Computed properties of Na2PdS2 (Immm)

Na2PdS2 was built from K2PdS2 (Immm) by replacing K by Na.

The geometry is from r2SCAN (our DFT code, 500 eV cutoff) under symmetry constraints. Single-point runs followed with the hybrid HSE06 (our DFT code) and PBEsol+SOC (GPAW). Values from PBEsol (our DFT code) follow a separate relaxation.

Computing times, on virtual CPUs of a shared AMD EPYC server
Method | k-points | One run
r2SCAN (our DFT code) | 8×8×8 | 43 s on 1 CPU
PBEsol (our DFT code) | 8×8×8 | 28 s on 1 CPU
PBEsol+SOC (GPAW) | 8×8×8 | not given
rMGGAC (VASP) | 8×8×8 | not given
r2SCAN+D3(BJ) (our DFT code) | 8×8×8 | 19 s on 1 CPU
HSE06 (our DFT code) | 5×5×5 | 42 s on 1 CPU
CAM-B3LYP (our DFT code) | 5×5×5 | 48 s on 1 CPU
RPA@r2SCAN (VASP) | n/a | not given
PBEsol+DMFT (w2dynamics) | 10×10×10 | not given
One run is the wall time to compute the 5-atom cell from scratch, at fixed geometry with those k-points, plus any analysis of its bands, orbitals and charges, which differs between methods. The RPA's time for a cell covers about twenty starts of its program, on the primitive cell and several k-meshes, which count as one run. DMFT's k-points and times are for primitive cells, which can have fewer atoms, and one run covers its bands and all the iterations of its loop.

The formation energy's elemental references include the S8 molecule.

data_Na2PdS2
_symmetry_space_group_name_H-M 'Immm'
_symmetry_Int_Tables_number 71
_cell_length_a 3.515
_cell_length_b 6.713
_cell_length_c 8.352
_cell_angle_alpha 90
_cell_angle_beta 90
_cell_angle_gamma 90
loop_
_atom_site_label
_atom_site_fract_x
_atom_site_fract_y
_atom_site_fract_z
S1 0 0.2355 0
Na1 0 0 0.3032
Pd1 0.5 0 0

Property | Method and value
Band gap (eV) | r2SCAN gives 0.76, HSE06 gives 1.63, PBEsol gives 0.47, PBEsol+SOC gives 0.42
Formation energy (eV/atom) | r2SCAN gives −0.999, PBEsol gives −0.859
Volume per atom (Å³) | r2SCAN gives 19.70, PBEsol gives 19.50
Mean static permittivity | r2SCAN gives 12.9
Bulk modulus (GPa) | PBEsol gives 43
Harmonic-mean hole mass (m_e) | r2SCAN gives 1.20, PBEsol gives 1.16
Long-wavelength refractive index | r2SCAN gives 2.49
Shear modulus (GPa) | PBEsol gives 14
Debye temperature from elasticity (K) | PBEsol gives 243
Highest TO phonon at Γ (cm⁻¹) | r2SCAN gives 328, PBEsol gives 326

In r2SCAN the gap is indirect; the valence edge is mainly S p and Pd d; the conduction edge is mainly Pd d and S p. CAM-B3LYP typically makes a semiconductor's gap 2.5 eV too wide. The hybrid CAM-B3LYP in our DFT code disagrees on the band gap, giving 4.38 eV. Dynamical mean-field theory (PBEsol+DMFT in w2dynamics; U = 5.1 eV and J = 0.7 eV on Pd d; a static U of 3 eV on S p) describes the paramagnet at 600 K. Such results depend on U and J, and a gap is typically 0.6 eV off. The paramagnet is an insulator, whose states are 30% Pd d just below the gap and 36% just above. It has a gap of about 1.1 eV and no large unscreened d moment.

At 0 K, r2SCAN finds no imaginary vibration at the zone centre. The RPA's numerical error is about 5 meV per atom in a crystal with a clear gap and 15 in one without, or at times three times that, so it doesn't resolve smaller differences. In RPA@r2SCAN (VASP), at the r2SCAN geometry, this crystal's formation energy from the elements is −1.052 eV/atom.